Relaxed structures: MoCo3Al2

Films of MoCo3Al2 with (110) faces were cut to different thicknesses. Each has the bulk's composition, and bare surfaces. The in-plane lattice was held at the bulk's, and all atoms relaxed.

MoCo3Al2 (P4/mmm), relaxed in PBEsol:
{"group": "P4/mmm", "cell": {"a": 2.731, "c": 9.362}, "sites": [["Al", "2g", 0, 0, 0.3437], ["Co", "1d", 0.5, 0.5, 0.5], ["Co", "2h", 0.5, 0.5, 0.1851], ["Mo", "1a", 0, 0, 0]]}

The (110) surface of MoCo3Al2 (P4/mmm), 3.9 Å film, spin-polarized, relaxed in PBEsol:
12
Lattice="9.3618 0 0 0 3.8624 0 0 0 14.9312" pbc="T T F"
Al 3.125 1.931 6.283
Al 6.236 1.931 6.283
Co 1.706 0 6.647
Co 7.656 0 6.647
Mo 0 1.931 6.597
Co 4.681 0 6.711
Co 4.681 1.931 8.22
Mo 0 0 8.334
Co 1.706 1.931 8.284
Co 7.656 1.931 8.284
Al 3.125 0 8.648
Al 6.236 0 8.648

The (110) surface of MoCo3Al2 (P4/mmm), 5.8 Å film, relaxed in PBEsol:
18
Lattice="9.3618 0 0 0 3.8624 0 0 0 16.8624" pbc="T T F"
Al 3.161 1.931 6.343
Al 6.201 1.931 6.343
Co 4.681 0 6.509
Co 1.685 0 6.635
Co 7.677 0 6.635
Mo 0 1.931 6.598
Mo 0 0 8.431
Al 3.247 0 8.431
Al 6.114 0 8.431
Co 1.707 1.931 8.431
Co 4.681 1.931 8.431
Co 7.655 1.931 8.431
Co 1.685 0 10.227
Co 7.677 0 10.227
Mo 0 1.931 10.265
Co 4.681 0 10.354
Al 3.161 1.931 10.519
Al 6.201 1.931 10.519

The (110) surface of MoCo3Al2 (P4/mmm), 7.7 Å film, relaxed in PBEsol:
24
Lattice="9.3618 0 0 0 3.8624 0 0 0 18.7937" pbc="T T F"
Al 3.139 1.931 6.307
Al 6.223 1.931 6.307
Co 4.681 0 6.464
Co 1.655 0 6.63
Co 7.707 0 6.63
Mo 0 1.931 6.695
Al 3.254 0 8.394
Al 6.108 0 8.394
Co 1.767 1.931 8.434
Co 4.681 1.931 8.385
Co 7.595 1.931 8.434
Mo 0 0 8.5
Mo 0 1.931 10.294
Co 1.767 0 10.359
Co 4.681 0 10.409
Co 7.595 0 10.359
Al 3.254 1.931 10.4
Al 6.108 1.931 10.4
Mo 0 0 12.098
Co 1.655 1.931 12.163
Co 7.707 1.931 12.163
Co 4.681 1.931 12.329
Al 3.139 0 12.487
Al 6.223 0 12.487

The (110) surface of MoCo3Al2 (P4/mmm), 9.7 Å film, relaxed in PBEsol:
30
Lattice="9.3618 0 0 0 3.8624 0 0 0 20.7249" pbc="T T F"
Al 3.122 1.931 6.302
Al 6.24 1.931 6.302
Co 4.681 0 6.454
Co 1.629 0 6.647
Co 7.733 0 6.647
Mo 0 1.931 6.683
Al 3.245 0 8.373
Al 6.116 0 8.373
Co 1.739 1.931 8.444
Co 4.681 1.931 8.358
Co 7.623 1.931 8.444
Mo 0 0 8.535
Co 1.791 0 10.362
Co 4.681 0 10.362
Co 7.571 0 10.362
Mo 0 1.931 10.362
Al 3.259 1.931 10.362
Al 6.103 1.931 10.362
Mo 0 0 12.19
Co 1.739 1.931 12.281
Co 7.623 1.931 12.281
Al 3.245 0 12.352
Al 6.116 0 12.352
Co 4.681 1.931 12.367
Mo 0 1.931 14.042
Co 1.629 0 14.078
Co 7.733 0 14.078
Co 4.681 0 14.271
Al 3.122 1.931 14.423
Al 6.24 1.931 14.423
